Tetragonal ZrTi2AlIn2 from first principles

ZrTi2AlIn2 was modelled from Zr3ZnIn2 (P4/mmm) by replacing 66.7% of the Zr by Ti in an ordered pattern, then replacing Zn by Al.

Method
The geometry is from r2SCAN (500 eV cutoff) under symmetry constraints. Values from PBEsol and the machine-learned potential PET-OMat-S follow a separate relaxation.

Computing times, on virtual CPUs of a shared AMD EPYC server
Method | k-points | One run
r2SCAN | 7×7×7 | 65 s on 1 CPU
PBEsol | 7×7×7 | 47 s on 1 CPU
r2SCAN+SOC | 7×7×7 | 93 s on 2 CPUs
PET-OMat-S | n/a | under 1 s on 1 CPU
One run is the wall time to compute the 12-atom cell from scratch, at fixed geometry with those k-points, plus any analysis of its bands, orbitals and charges, which differs between methods.

The density of states is a broadened average over interpolated bands, and can be 20% or more from the value at the Fermi level itself.

Structure
{"space_group": "I4/mmm (No. 139)", "abc_angstrom": [4.225, 4.225, 25.577], "angles": [90, 90, 90], "sites": [["Al", "4d", 0, 0.5, 0.25], ["Ti", "2a", 0, 0, 0], ["Ti", "2b", 0, 0, 0.5], ["Ti", "4e", 0, 0, 0.1734], ["Zr", "4e", 0, 0, 0.328], ["In", "8g", 0, 0.5, 0.0832]]}

Properties
Formation energy (eV/atom): r2SCAN gives −0.357, PBEsol gives −0.320, PET-OMat-S gives −0.278
Volume per atom (Å³): r2SCAN gives 19.02, PBEsol gives 18.53, PET-OMat-S gives 19.28
Bulk modulus (GPa): PBEsol gives 110, PET-OMat-S gives 93
Density of states within 0.4 eV of E_F (states/eV per atom): r2SCAN gives 0.73, PBEsol gives 0.81
Shear modulus (GPa): PBEsol gives 59, PET-OMat-S gives 50
Debye temperature from elasticity (K): PBEsol gives 374, PET-OMat-S gives 347
Highest phonon at Γ (cm⁻¹): r2SCAN gives 322, PBEsol gives 318, PET-OMat-S gives 311

It has no band gap in r2SCAN, and the states at the Fermi level are mainly Ti d.

Stability
At 0 K, r2SCAN finds no imaginary vibration at the zone centre.